Relaxed structures: CoNi3Ag4

In CoNi3Ag4, every Co atom was replaced by Mo, Rh or Ir. Each began in the structure of CoNi3Ag4, and the atoms and the lattice relaxed within its symmetry.

CoNi3Ag4 (R3m), spin-polarized, relaxed in PBEsol:
{"group": "R3m", "cell": {"a": 2.692, "c": 52.175}, "sites": [["Ag", "3a", 0, 0, 0.002], ["Ag", "3a", 0, 0, 0.1208], ["Ag", "3a", 0, 0, 0.2508], ["Ag", "3a", 0, 0, 0.5013], ["Co", "3a", 0, 0, 0.6264], ["Ni", "3a", 0, 0, 0.3774], ["Ni", "3a", 0, 0, 0.7455], ["Ni", "3a", 0, 0, 0.876]]}

MoNi3Ag4 (R3m), spin-polarized, unstable to distortion according to a learned potential, relaxed in r2SCAN (doubtful):
{"group": "R3m", "cell": {"a": 2.734, "c": 54.047}, "sites": [["Ag", "3a", 0, 0, 0.0055], ["Ag", "3a", 0, 0, 0.1208], ["Ag", "3a", 0, 0, 0.2472], ["Ag", "3a", 0, 0, 0.5001], ["Mo", "3a", 0, 0, 0.6263], ["Ni", "3a", 0, 0, 0.38], ["Ni", "3a", 0, 0, 0.7465], ["Ni", "3a", 0, 0, 0.8736]]}

RhNi3Ag4 (R3m), spin-polarized, relaxed in r2SCAN (doubtful):
{"group": "R3m", "cell": {"a": 2.733, "c": 53.4}, "sites": [["Ag", "3a", 0, 0, 0.4994], ["Ag", "3a", 0, 0, 0.751], ["Ag", "3a", 0, 0, 0.8795], ["Ag", "3a", 0, 0, 0.996], ["Ni", "3a", 0, 0, 0.1252], ["Ni", "3a", 0, 0, 0.2543], ["Ni", "3a", 0, 0, 0.6213], ["Rh", "3a", 0, 0, 0.3735]]}

IrNi3Ag4 (R3m), spin-polarized, relaxed in r2SCAN (doubtful):
{"group": "R3m", "cell": {"a": 2.728, "c": 53.764}, "sites": [["Ag", "3a", 0, 0, 0.4996], ["Ag", "3a", 0, 0, 0.7517], ["Ag", "3a", 0, 0, 0.8795], ["Ag", "3a", 0, 0, 0.9953], ["Ir", "3a", 0, 0, 0.3735], ["Ni", "3a", 0, 0, 0.1255], ["Ni", "3a", 0, 0, 0.2541], ["Ni", "3a", 0, 0, 0.6209]]}

MoNi3Ag4 (R3m), held on the lattice of CoNi3Ag4, spin-polarized, relaxed in PBEsol:
{"group": "R3m", "cell": {"a": 2.692, "c": 52.174}, "sites": [["Ag", "3a", 0, 0, 0.0055], ["Ag", "3a", 0, 0, 0.1211], ["Ag", "3a", 0, 0, 0.2471], ["Ag", "3a", 0, 0, 0.4999], ["Mo", "3a", 0, 0, 0.6263], ["Ni", "3a", 0, 0, 0.3797], ["Ni", "3a", 0, 0, 0.747], ["Ni", "3a", 0, 0, 0.8735]]}

MoNi3Ag4 (R3m), held on the lattice of CoNi3Ag4, spin-polarized, relaxed in r2SCAN (doubtful):
{"group": "R3m", "cell": {"a": 2.712, "c": 53.123}, "sites": [["Ag", "3a", 0, 0, 0.0056], ["Ag", "3a", 0, 0, 0.1209], ["Ag", "3a", 0, 0, 0.247], ["Ag", "3a", 0, 0, 0.5], ["Mo", "3a", 0, 0, 0.6263], ["Ni", "3a", 0, 0, 0.38], ["Ni", "3a", 0, 0, 0.7467], ["Ni", "3a", 0, 0, 0.8735]]}
